Relaxed structures: GaSe

The amount of Br in strained GaSe was varied, by putting it in place of one Se atom (site 2 of 2) in cells of 52, 28 and 16 atoms. In each cell the atoms and the lattice normal to the strained plane relaxed.

GaSe (R3m), under -1.5% of biaxial strain in the (0001) plane, relaxed in PBE+D3(BJ) (GPAW):
{"group": "R3m", "cell": {"a": 3.717, "c": 24.053}, "sites": [["Ga", "3a", 0, 0, 0.0511], ["Ga", "3a", 0, 0, 0.9493], ["Se", "3a", 0, 0, 0.5654], ["Se", "3a", 0, 0, 0.7682]]}

GaSe (R3m), under -1.5% of biaxial strain in the (0001) plane, relaxed in r2SCAN+rVV10 (VASP):
{"group": "R3m", "cell": {"a": 3.717, "c": 24.322}, "sites": [["Ga", "3a", 0, 0, 0.0501], ["Ga", "3a", 0, 0, 0.9503], ["Se", "3a", 0, 0, 0.5684], ["Se", "3a", 0, 0, 0.7652]]}

Br substituting for Se (site 2 of 2) in GaSe (R3m), under -1.5% of biaxial strain in the (0001) plane, 3.85% Br, relaxed in PBE+D3(BJ) (GPAW):
{"group": "R3", "cell": {"a": 13.4, "c": 24.008}, "sites": [["Br", "3a", 0, 0, 0.6454], ["Ga", "3a", 0, 0, 0.0256], ["Ga", "3a", 0, 0, 0.1278], ["Ga", "9b", 0.0254, 0.4358, 0.7945], ["Ga", "9b", 0.0256, 0.437, 0.6921], ["Ga", "9b", 0.0508, 0.8723, 0.3584], ["Ga", "9b", 0.0513, 0.8718, 0.4608], ["Ga", "9b", 0.1027, 0.7434, 0.6925], ["Ga", "9b", 0.1027, 0.7435, 0.7948], ["Ga", "9b", 0.1811, 0.0517, 0.7975], ["Ga", "9b", 0.1934, 0.4708, 0.362], ["Se", "3a", 0, 0, 0.8459], ["Se", "9b", 0.0239, 0.4353, 0.5131], ["Se", "9b", 0.0251, 0.4359, 0.3075], ["Se", "9b", 0.0507, 0.8715, 0.9745], ["Se", "9b", 0.0515, 0.8719, 0.1787], ["Se", "9b", 0.1008, 0.7433, 0.5129], ["Se", "9b", 0.1022, 0.7429, 0.3073], ["Se", "9b", 0.1789, 0.0511, 0.5117], ["Se", "9b", 0.1798, 0.0513, 0.3075]]}

Br substituting for Se (site 2 of 2) in GaSe (R3m), under -1.5% of biaxial strain in the (0001) plane, 7.14% Br, spin-polarized, relaxed in PBE+D3(BJ) (GPAW):
{"group": "R3", "cell": {"a": 9.833, "c": 24.023}, "sites": [["Br", "3a", 0, 0, 0.2826], ["Ga", "3a", 0, 0, 0.6623], ["Ga", "3a", 0, 0, 0.7645], ["Ga", "9b", 0.0482, 0.807, 0.4342], ["Ga", "9b", 0.0533, 0.791, 0.3327], ["Ga", "9b", 0.1428, 0.4278, 0.6626], ["Ga", "9b", 0.1433, 0.4272, 0.7648], ["Se", "3a", 0, 0, 0.4822], ["Se", "9b", 0.0482, 0.8125, 0.1497], ["Se", "9b", 0.0483, 0.8102, 0.9444], ["Se", "9b", 0.1419, 0.4285, 0.277], ["Se", "9b", 0.1423, 0.4303, 0.4833]]}

Br substituting for Se (site 2 of 2) in GaSe (R3m), under -1.5% of biaxial strain in the (0001) plane, 12.5% Br, relaxed in PBE+D3(BJ) (GPAW):
{"group": "R3m", "cell": {"a": 7.433, "c": 24.057}, "sites": [["Br", "3a", 0, 0, 0.4285], ["Ga", "3a", 0, 0, 0.0515], ["Ga", "3a", 0, 0, 0.9492], ["Ga", "9b", 0.1684, 0.3369, 0.2817], ["Ga", "9b", 0.1911, 0.3822, 0.382], ["Se", "3a", 0, 0, 0.2325], ["Se", "9b", 0.1674, 0.3348, 0.5647], ["Se", "9b", 0.1702, 0.3404, 0.7724]]}

Br substituting for Se (site 2 of 2) in GaSe (R3m), under -1.5% of biaxial strain in the (0001) plane, 12.5% Br, relaxed in r2SCAN+rVV10 (VASP):
{"group": "R3m", "cell": {"a": 7.433, "c": 24.325}, "sites": [["Br", "3a", 0, 0, 0.426], ["Ga", "3a", 0, 0, 0.0505], ["Ga", "3a", 0, 0, 0.9503], ["Ga", "9b", 0.1685, 0.3369, 0.2828], ["Ga", "9b", 0.1933, 0.3867, 0.3807], ["Se", "3a", 0, 0, 0.2359], ["Se", "9b", 0.1674, 0.3348, 0.5678], ["Se", "9b", 0.1701, 0.3402, 0.7692]]}
